Relaxed structures: Fe3Ga

In Fe3Ga, every Fe atom was replaced by Li, Mn or Ru. Each began in the structure of Fe3Ga, and the atoms and the lattice relaxed within its symmetry.

Fe3Ga (Fm-3m), spin-polarized, relaxed in r2SCAN-L (VASP):
{"group": "Fm-3m", "cell": {"a": 5.758}, "sites": [["Fe", "4a", 0, 0, 0], ["Fe", "8c", 0.25, 0.25, 0.25], ["Ga", "4b", 0, 0, 0.5]]}

Fe3Ga (Fm-3m), spin-polarized, relaxed in HSE12s (our DFT code):
{"group": "Fm-3m", "cell": {"a": 5.954}, "sites": [["Fe", "4a", 0, 0, 0], ["Fe", "8c", 0.25, 0.25, 0.25], ["Ga", "4b", 0, 0, 0.5]]}

Li3Ga (Fm-3m), relaxed in LDA (our DFT code):
{"group": "Fm-3m", "cell": {"a": 6.158}, "sites": [["Ga", "4b", 0, 0, 0.5], ["Li", "4a", 0, 0, 0], ["Li", "8c", 0.25, 0.25, 0.25]]}

Li3Ga (Fm-3m), relaxed in r2SCAN-L (VASP):
{"group": "Fm-3m", "cell": {"a": 6.283}, "sites": [["Ga", "4b", 0, 0, 0.5], ["Li", "4a", 0, 0, 0], ["Li", "8c", 0.25, 0.25, 0.25]]}

Li3Ga (Fm-3m), relaxed in HSE06 (our DFT code):
{"group": "Fm-3m", "cell": {"a": 6.355}, "sites": [["Ga", "4b", 0, 0, 0.5], ["Li", "4a", 0, 0, 0], ["Li", "8c", 0.25, 0.25, 0.25]]}

Li3Ga (Fm-3m), relaxed in HSE12s (our DFT code):
{"group": "Fm-3m", "cell": {"a": 6.377}, "sites": [["Ga", "4b", 0, 0, 0.5], ["Li", "4a", 0, 0, 0], ["Li", "8c", 0.25, 0.25, 0.25]]}

Mn3Ga (Fm-3m), spin-polarized, not the ground state, relaxed in r2SCAN-L (VASP):
{"group": "Fm-3m", "cell": {"a": 5.877}, "sites": [["Ga", "4b", 0, 0, 0.5], ["Mn", "4a", 0, 0, 0], ["Mn", "8c", 0.25, 0.25, 0.25]]}

Mn3Ga (Fm-3m), spin-polarized, not the ground state, relaxed in HSE12s (our DFT code) (doubtful):
{"group": "Fm-3m", "cell": {"a": 6.549}, "sites": [["Ga", "4b", 0, 0, 0.5], ["Mn", "4a", 0, 0, 0], ["Mn", "8c", 0.25, 0.25, 0.25]]}

Ru3Ga (Fm-3m), spin-polarized, unstable to distortion according to a learned potential, relaxed in LDA (our DFT code):
{"group": "Fm-3m", "cell": {"a": 5.979}, "sites": [["Ga", "4b", 0, 0, 0.5], ["Ru", "4a", 0, 0, 0], ["Ru", "8c", 0.25, 0.25, 0.25]]}

Ru3Ga (Fm-3m), spin-polarized, unstable to distortion according to a learned potential, relaxed in r2SCAN-L (VASP):
{"group": "Fm-3m", "cell": {"a": 6.093}, "sites": [["Ga", "4b", 0, 0, 0.5], ["Ru", "4a", 0, 0, 0], ["Ru", "8c", 0.25, 0.25, 0.25]]}

Ru3Ga (Fm-3m), spin-polarized, unstable to distortion according to a learned potential, relaxed in HSE06 (our DFT code):
{"group": "Fm-3m", "cell": {"a": 6.059}, "sites": [["Ga", "4b", 0, 0, 0.5], ["Ru", "4a", 0, 0, 0], ["Ru", "8c", 0.25, 0.25, 0.25]]}

Ru3Ga (Fm-3m), spin-polarized, unstable to distortion according to a learned potential, relaxed in HSE12s (our DFT code):
{"group": "Fm-3m", "cell": {"a": 6.05}, "sites": [["Ga", "4b", 0, 0, 0.5], ["Ru", "4a", 0, 0, 0], ["Ru", "8c", 0.25, 0.25, 0.25]]}

Ru3Ga (Fm-3m), held on the lattice of Fe3Ga, relaxed in r2SCAN (our DFT code):
{"group": "Fm-3m", "cell": {"a": 5.795}, "sites": [["Ga", "4b", 0, 0, 0.5], ["Ru", "4a", 0, 0, 0], ["Ru", "8c", 0.25, 0.25, 0.25]]}

Ru3Ga (Fm-3m), held on the lattice of Fe3Ga, relaxed in PBEsol (VASP):
{"group": "Fm-3m", "cell": {"a": 5.668}, "sites": [["Ga", "4b", 0, 0, 0.5], ["Ru", "4a", 0, 0, 0], ["Ru", "8c", 0.25, 0.25, 0.25]]}

Ru3Ga (Fm-3m), held on the lattice of Fe3Ga, relaxed in LDA (our DFT code):
{"group": "Fm-3m", "cell": {"a": 5.595}, "sites": [["Ga", "4b", 0, 0, 0.5], ["Ru", "4a", 0, 0, 0], ["Ru", "8c", 0.25, 0.25, 0.25]]}

Ru3Ga (Fm-3m), held on the lattice of Fe3Ga, relaxed in r2SCAN-L (VASP):
{"group": "Fm-3m", "cell": {"a": 5.758}, "sites": [["Ga", "4b", 0, 0, 0.5], ["Ru", "4a", 0, 0, 0], ["Ru", "8c", 0.25, 0.25, 0.25]]}

Ru3Ga (Fm-3m), held on the lattice of Fe3Ga, relaxed in HSE06 (our DFT code):
{"group": "Fm-3m", "cell": {"a": 5.904}, "sites": [["Ga", "4b", 0, 0, 0.5], ["Ru", "4a", 0, 0, 0], ["Ru", "8c", 0.25, 0.25, 0.25]]}

Ru3Ga (Fm-3m), held on the lattice of Fe3Ga, relaxed in HSE12s (our DFT code):
{"group": "Fm-3m", "cell": {"a": 5.956}, "sites": [["Ga", "4b", 0, 0, 0.5], ["Ru", "4a", 0, 0, 0], ["Ru", "8c", 0.25, 0.25, 0.25]]}
